Computed properties of Sr2Ca4TeS5 (C2)

This crystal was derived from SrCa2Te3 (Immm) by replacing 83.3% of the Te by Se in an ordered pattern, then replacing Se by S.

How was it computed?
Our DFT code relaxed the cell in r2SCAN, with our DFT code's soft PAW datasets, plane waves to 500 eV, Gaussian smearing of 0.02 eV. That geometry also served for the hybrid HSE06 (VASP). A copy was also relaxed with PBEsol (our DFT code).

Computing times, on virtual CPUs of a shared AMD EPYC server
Method | k-points | One run
r2SCAN (our DFT code) | 4×4×4 | 2.2 min on 1 CPU
PBEsol (our DFT code) | 4×4×4 | 90 s on 1 CPU
r2SCAN+D3(BJ) (our DFT code) | 4×4×4 | 91 s on 1 CPU
mTASK (VASP) | 4×4×4 | not given
HSE06 (VASP) | 2×2×2 | not given
DD-RSH-CAM+SOC (our DFT code) | 2×2×2 | 4.4 min on 2 CPUs
One run is the wall time to compute the 12-atom cell from scratch, at fixed geometry with those k-points, plus any analysis of its bands, orbitals and charges, which differs between methods. One run of DD-RSH-CAM+SOC (our DFT code) leaves out the run for its permittivity.

Spin-orbit coupling is left out of the properties listed below, though the crystal holds Te. The formation energy's elemental references include the S8 molecule.

Where are the atoms?
The crystal is monoclinic (C2). Its primitive cell in POSCAR format:
Sr2Ca4TeS5
1.0
3.6381 -6.2966 0.0022
-3.6381 -6.2966 -0.0022
2.4328 0 -6.844
Ca Sr S Te
4 2 5 1
Direct
0.1796 0.1537 0.5092
0.6537 0.6796 0.9908
0.3551 0.3283 0.992
0.8283 0.8551 0.508
0.0013 0.9812 0.9943
0.4812 0.5013 0.5057
0.751 0.251 0.75
0.251 0.751 0.25
0.0735 0.5735 0.75
0.5765 0.0765 0.25
0.4242 0.9242 0.75
0.9247 0.4247 0.25

What does the calculation predict?
Property | r2SCAN | HSE06 | PBEsol
Band gap (eV) | 2.48 | 2.99 | 1.86
Formation energy (eV/atom) | −2.344 | n/a | −2.084
Volume per atom (Å³) | 26.14 | n/a | 25.21
Mean static permittivity | 12.1 | n/a | 13.0
Harmonic-mean hole mass (m_e) | 0.57 | n/a | n/a

In r2SCAN the gap is indirect; the valence edge is mainly S p and Te p; the conduction edge is mainly Ca d and Sr d. mTASK in the program VASP disagrees on the band gap, giving 3.87 eV.

What is known of its stability?
At 0 K, r2SCAN finds no imaginary vibration at the zone centre.